Relaxed structures: Na2HSI

One point defect at a time was put into Na2HSI: Na vacancy (7-fold site); I vacancy. The perfect cell has 40 atoms. Its lattice was held, and the atoms relaxed.

Na2HSI (P21/m), relaxed in r2SCAN:
{"group": "P2_1/m", "cell": {"a": 7.15, "b": 4.505, "c": 7.836, "beta": 111.44}, "sites": [["H", "2e", 0.2038, 0.75, 0.8154], ["I", "2e", 0.4974, 0.25, 0.7487], ["Na", "2e", 0.2013, 0.75, 0.4741], ["Na", "2e", 0.2052, 0.25, 0.9948], ["S", "2e", 0.0015, 0.75, 0.7505]]}

A neutral Na vacancy (7-fold site) in Na2HSI (P21/m), 40-atom cell, relaxed in r2SCAN:
39
Lattice="0 -9.011 0 4.2918 -4.5055 7.2893 -10.0079 0 7.3023" pbc="T T T"
S -0.785 -7.938 1.798
S -0.785 -3.325 1.798
Na 0.062 -10.137 3.436
Na -2.854 -7.772 3.804
Na -2.854 -3.491 3.804
S -2.138 -10.137 5.447
H -0.861 -5.632 5.401
I -5.723 -7.87 5.492
I 1.423 -7.939 5.477
S -2.2 -5.632 5.536
I -5.723 -3.393 5.492
I 1.423 -3.325 5.477
H -0.901 -10.137 5.98
H -8.005 -5.632 5.958
H -8.015 -1.126 6.027
Na -1.362 -7.805 7.227
Na 2.821 -5.632 7.222
Na -1.362 -3.459 7.227
Na -4.29 -10.137 7.329
Na -8.545 -7.859 7.338
Na -8.545 -3.404 7.338
Na -4.372 -5.632 7.419
Na 2.837 -10.137 7.539
H 2.305 -12.657 8.517
H 2.305 -7.617 8.517
H -4.849 -7.896 8.697
H -4.849 -3.368 8.697
I -7.102 -10.137 9.138
I -0.057 -10.137 9.089
S -3.576 -7.895 9.139
S -3.576 -3.369 9.139
I -7.113 -5.632 9.18
I 0 -5.632 9.18
Na -2.78 -10.137 10.782
Na -2.769 -5.632 10.784
Na -5.815 -7.894 11.176
Na -5.815 -3.37 11.176
S -4.995 -10.137 12.832
S -4.955 -5.632 12.771

A neutral Na vacancy (7-fold site) in Na2HSI (P21/m), 40-atom cell, relaxed in PBEsol:
39
Lattice="0 -8.9713 0 4.1942 -4.4857 7.2326 -9.8832 0 7.306" pbc="T T T"
S -0.797 -7.902 1.785
S -0.797 -3.312 1.785
Na 0.038 -10.093 3.4
Na -2.805 -7.732 3.812
Na -2.805 -3.482 3.812
S -2.109 -10.093 5.429
I 1.365 -7.904 5.44
H -0.813 -5.607 5.413
I 1.365 -3.31 5.44
I -5.661 -7.834 5.487
S -2.171 -5.607 5.526
I -5.661 -3.381 5.487
H -0.856 -10.093 5.969
H -7.862 -5.607 5.969
H -7.861 -1.121 6.04
Na -1.379 -7.773 7.207
Na 2.761 -5.607 7.161
Na -1.379 -3.442 7.207
Na -4.235 -10.093 7.304
Na -8.454 -7.826 7.328
Na -8.454 -3.388 7.328
Na -4.329 -5.607 7.398
Na 2.756 -10.093 7.483
H 2.176 -12.618 8.452
H 2.176 -7.567 8.452
H -4.862 -7.858 8.655
H -4.862 -3.356 8.655
I -0.106 -10.093 9.05
I -7.019 -10.093 9.106
S -3.572 -7.861 9.103
I -0.022 -5.607 9.145
S -3.572 -3.353 9.103
I -7.036 -5.607 9.154
Na -2.806 -10.093 10.728
Na -2.782 -5.607 10.725
Na -5.762 -7.859 11.148
Na -5.762 -3.355 11.148
S -4.915 -5.607 12.723
S -4.969 -10.093 12.788

A neutral I vacancy in Na2HSI (P21/m), 40-atom cell, spin-polarized, relaxed in r2SCAN:
39
Lattice="0 -9.011 0 4.2918 -4.5055 7.2893 -10.0079 0 7.3023" pbc="T T T"
S -0.71 -7.88 1.817
S -0.71 -3.383 1.817
Na 0.161 -5.632 3.408
Na 0.072 -10.137 3.466
Na -2.935 -7.879 3.825
Na -2.935 -3.385 3.825
I 1.425 -7.871 5.436
I 1.425 -3.393 5.436
S -2.139 -10.137 5.479
I -5.73 -7.89 5.452
S -2.134 -5.632 5.461
I -5.73 -3.373 5.452
H -0.862 -5.632 5.901
H -8.018 -1.126 5.927
H -0.881 -10.137 5.96
H -8.032 -5.632 6.054
Na 2.811 -10.137 7.305
Na -8.476 -7.86 7.301
Na -1.398 -7.868 7.251
Na -4.363 -5.632 7.307
Na 2.827 -5.632 7.337
Na -8.476 -3.403 7.301
Na -1.398 -3.395 7.251
Na -4.359 -10.137 7.354
H 2.323 -12.362 8.623
H 2.323 -7.913 8.623
H -4.9 -7.789 8.673
H -4.9 -3.475 8.673
I -0.006 -10.137 9.108
S -3.624 -7.866 9.115
I 0.028 -5.632 9.113
S -3.624 -3.398 9.115
I -7.138 -10.137 9.158
Na -2.761 -5.632 10.738
Na -2.798 -10.137 10.77
Na -5.791 -7.878 11.152
Na -5.791 -3.386 11.152
S -4.975 -10.137 12.79
S -4.998 -5.632 12.773

A neutral I vacancy in Na2HSI (P21/m), 40-atom cell, spin-polarized, relaxed in PBEsol:
39
Lattice="0 -8.9713 0 4.1942 -4.4857 7.2326 -9.8832 0 7.306" pbc="T T T"
S -0.714 -7.844 1.814
S -0.714 -3.37 1.814
Na 0.051 -10.093 3.44
Na 0.1 -5.607 3.411
Na -2.891 -7.848 3.834
Na -2.891 -3.366 3.834
I -5.677 -7.855 5.444
I 1.375 -7.84 5.414
S -2.108 -5.607 5.448
I -5.677 -3.36 5.444
I 1.375 -3.374 5.414
S -2.115 -10.093 5.464
H -0.826 -5.607 5.916
H -7.87 -1.121 5.938
H -0.84 -10.093 5.951
H -7.857 -5.607 6.02
Na -1.412 -7.84 7.226
Na -1.412 -3.374 7.226
Na -4.31 -10.093 7.316
Na 2.747 -10.093 7.267
Na -8.399 -7.832 7.291
Na -4.311 -5.607 7.286
Na 2.76 -5.607 7.293
Na -8.399 -3.382 7.291
H 2.201 -12.308 8.564
H 2.201 -7.878 8.564
H -4.911 -7.803 8.609
H -4.911 -3.411 8.609
I -7.057 -10.093 9.13
I -0.024 -10.093 9.065
S -3.623 -7.832 9.074
I -0.007 -5.607 9.067
S -3.623 -3.382 9.074
Na -2.806 -10.093 10.692
Na -2.782 -5.607 10.682
Na -5.734 -7.851 11.128
Na -5.734 -3.363 11.128
S -4.968 -5.607 12.728
S -4.937 -10.093 12.752
